Relaxed structures: SnC

The amount of B in SnC was varied, by putting it in place of one C atom (site 2 of 2) in cells of 32 and 8 atoms. In each cell the atoms and the lattice relaxed.

B substituting for C (site 2 of 2) in SnC (P63mc), 6.25% B, relaxed in PBEsol (VASP):
{"group": "P3m1", "cell": {"a": 7.122, "c": 11.695}, "sites": [["B", "1a", 0, 0, 0.5025], ["C", "1a", 0, 0, 0.0011], ["C", "1b", "1/3", "2/3", 0.7498], ["C", "1c", "2/3", "1/3", 0.2497], ["C", "3d", 0.0003, 0.5001, 0.0006], ["C", "3d", 0.0006, 0.5003, 0.5002], ["C", "3d", 0.1679, 0.3357, 0.2488], ["C", "3d", 0.335, 0.1675, 0.7524], ["Sn", "1a", 0, 0, 0.1882], ["Sn", "1a", 0, 0, 0.6899], ["Sn", "1b", "1/3", "2/3", 0.9376], ["Sn", "1c", "2/3", "1/3", 0.4372], ["Sn", "3d", 0.0002, 0.5001, 0.1867], ["Sn", "3d", 0.1673, 0.3346, 0.4358], ["Sn", "3d", 0.3341, 0.1671, 0.9384], ["Sn", "3d", 0.5003, 0.0006, 0.6877]]}

B substituting for C (site 2 of 2) in SnC (P63mc), 25% B, relaxed in PBEsol (VASP):
8
Lattice="3.5677 0 0 -1.7839 3.0897 0 0 0 11.9211" pbc="T T T"
C 0 0 0.014
Sn 0 0 2.191
C 0 2.06 2.915
Sn 0 2.06 5.099
B 0 0 6.015
Sn 0 0 8.264
C 1.784 1.03 9.029
Sn 1.784 1.03 11.201

B substituting for C (site 2 of 2) in SnC (P63mc), 25% B, relaxed in r2SCAN (GPAW):
8
Lattice="3.5754 0 0 -1.7877 3.0964 0 0 0 11.9387" pbc="T T T"
C 0 0 0.013
Sn 0 0 2.193
C 0 2.064 2.917
Sn 0 2.064 5.104
B 0 0 6.023
Sn 0 0 8.281
C 1.788 1.032 9.044
Sn 1.788 1.032 11.218
